Relaxed structures: MoSiC2

The amount of Nb in MoSiC2 was varied, by putting it in place of one Mo atom in cells of 32 and 16 atoms. In each cell the atoms and the lattice relaxed.

Nb substituting for Mo in MoSiC2 (P63mc), 12.5% Nb, relaxed in LDA (GPAW):
{"group": "P3m1", "cell": {"a": 6.165, "c": 11.011}, "sites": [["C", "1a", 0, 0, 0.7394], ["C", "1b", "1/3", "2/3", 0.242], ["C", "1c", "2/3", "1/3", 0.0156], ["C", "1c", "2/3", "1/3", 0.5143], ["C", "3d", 0.0005, 0.5002, 0.7406], ["C", "3d", 0.1664, 0.3328, 0.5137], ["C", "3d", 0.1736, 0.3473, 0.0144], ["C", "3d", 0.3329, 0.1665, 0.2408], ["Mo", "1b", "1/3", "2/3", 0.4316], ["Mo", "3d", 0.334, 0.167, 0.4314], ["Mo", "3d", 0.5018, 0.0036, 0.9318], ["Nb", "1a", 0, 0, 0.9316], ["Si", "1c", "2/3", "1/3", 0.1899], ["Si", "1c", "2/3", "1/3", 0.6895], ["Si", "3d", 0.1669, 0.3339, 0.689], ["Si", "3d", 0.167, 0.334, 0.1897]]}

Nb substituting for Mo in MoSiC2 (P63mc), 25% Nb, relaxed in LDA (GPAW):
16
Lattice="3.0915 0 0 -1.5457 2.6773 0 0 0 22.0283" pbc="T T T"
C 0 0 0.149
Si 0 0 2.078
C 0 1.785 2.645
Mo 0 1.785 4.739
C 0 0 5.64
Si 0 0 7.564
C 1.546 0.892 8.123
Nb 1.546 0.892 10.264
C 0 0 11.203
Si 0 0 13.123
C 0 1.785 13.691
Mo 0 1.785 15.784
C 0 0 16.687
Si 0 0 18.615
C 1.546 0.892 19.183
Mo 1.546 0.892 21.276
